Computed properties of ZrTa2SiC4 (P3m1)

The starting structure is that of SiC (P6_3mc), with 1/2 of the Si replaced by Ta and 1/4 of the Si replaced by Zr in one ordered arrangement.

Structure relaxed by r2SCAN in our DFT code. Relaxed separately: the hybrid HSE06 (our DFT code) and PBEsol (our DFT code).

Computing times, on virtual CPUs of a shared AMD EPYC server
Method | k-points | One run
r2SCAN (our DFT code) | 13×13×4 | 52 s on 1 CPU
PBEsol (our DFT code) | 13×13×4 | 34 s on 1 CPU
r2SCAN-L (VASP) | 13×13×4 | not given
LAK (VASP) | 13×13×4 | not given
HSE06 (our DFT code) | 11×11×3 | 54 s on 4 CPUs
HISS (our DFT code) | 11×11×3 | 59 s on 4 CPUs
One run is the wall time to compute the 8-atom cell from scratch, at fixed geometry with those k-points, plus any analysis of its bands, orbitals and charges, which differs between methods.

The formation energy's elemental references include diamond-cubic C. HSE06 tends to make a metal's bands too wide and its moments too large, so a GGA is often nearer to measurement. The density of states is a broadened average over interpolated bands, and can be 20% or more from the value at the Fermi level itself.

The crystal is trigonal (P3m1). Its primitive cell in POSCAR format:
ZrTa2SiC4
1.0
3.3598 0 0
-1.6799 2.9097 0
0 0 11.1629
C Si Zr Ta
4 1 1 2
Direct
0 0 0.7659
0.6667 0.3333 0.2366
0.3333 0.6667 0.5205
0.3333 0.6667 0.9777
0 0 0.9373
0.6667 0.3333 0.4388
0.3333 0.6667 0.7006
0.3333 0.6667 0.1747

Property | Method and value
Formation energy (eV/atom) | r2SCAN gives −0.141, HSE06 gives −0.059, PBEsol gives 0.004
Volume per atom (Å³) | r2SCAN gives 13.64, HSE06 gives 13.56, PBEsol gives 13.44
Bulk modulus (GPa) | r2SCAN gives 187, HSE06 gives 191, PBEsol gives 190
Density of states at E_F (states/eV per atom) | r2SCAN gives 0.57, HSE06 gives 0.46, PBEsol gives 0.60
Shear modulus (GPa) | r2SCAN gives 65, HSE06 gives 61, PBEsol gives 57

It has no band gap in r2SCAN, and the states at the Fermi level are mainly Ta d and Zr d. It has none in HSE06 or HISS either. The machine-learned potential PET-MAD-S 1.6 disagrees on the shear modulus, giving 85 GPa.

At 0 K, PBEsol finds no imaginary vibration at the zone centre.